Relaxed structures: CoRh2CuAl8

Biaxial strain was applied to CoRh2CuAl8 in the (100) plane. Positive strain is tensile. Indices refer to the conventional cell of the ordered crystal (Cmmm). The atoms and the rest of the lattice relaxed, so that the only stress is the imposed one.

CoRh2CuAl8 (Cmmm), -1% biaxial strain in the (100) plane, relaxed in PBE (VASP):
{"group": "Cmmm", "cell": {"a": 5.485, "b": 8.416, "c": 8.392}, "sites": [["Al", "4e", 0.25, 0.25, 0], ["Al", "4f", 0.25, 0.25, 0.5], ["Al", "8o", 0.2436, 0, 0.2546], ["Co", "2d", 0, 0, 0.5], ["Cu", "2a", 0, 0, 0], ["Rh", "2b", 0, 0.5, 0], ["Rh", "2c", 0, 0.5, 0.5]]}

CoRh2CuAl8 (Cmmm), -2% biaxial strain in the (100) plane, relaxed in PBE (VASP):
{"group": "Cmmm", "cell": {"a": 5.517, "b": 8.331, "c": 8.307}, "sites": [["Al", "4e", 0.25, 0.25, 0], ["Al", "4f", 0.25, 0.25, 0.5], ["Al", "8o", 0.2429, 0, 0.2543], ["Co", "2d", 0, 0, 0.5], ["Cu", "2a", 0, 0, 0], ["Rh", "2b", 0, 0.5, 0], ["Rh", "2c", 0, 0.5, 0.5]]}

CoRh2CuAl8 (Cmmm), -3% biaxial strain in the (100) plane, relaxed in PBE (VASP):
{"group": "Cmmm", "cell": {"a": 5.553, "b": 8.246, "c": 8.222}, "sites": [["Al", "4e", 0.25, 0.25, 0], ["Al", "4f", 0.25, 0.25, 0.5], ["Al", "8o", 0.2422, 0, 0.254], ["Co", "2d", 0, 0, 0.5], ["Cu", "2a", 0, 0, 0], ["Rh", "2b", 0, 0.5, 0], ["Rh", "2c", 0, 0.5, 0.5]]}

CoRh2CuAl8 (Cmmm), -3% biaxial strain in the (100) plane, other dimensions held, relaxed in PBE (VASP):
{"group": "Cmmm", "cell": {"a": 5.457, "b": 8.246, "c": 8.222}, "sites": [["Al", "4e", 0.25, 0.25, 0], ["Al", "4f", 0.25, 0.25, 0.5], ["Al", "8o", 0.2425, 0, 0.254], ["Co", "2d", 0, 0, 0.5], ["Cu", "2a", 0, 0, 0], ["Rh", "2b", 0, 0.5, 0], ["Rh", "2c", 0, 0.5, 0.5]]}
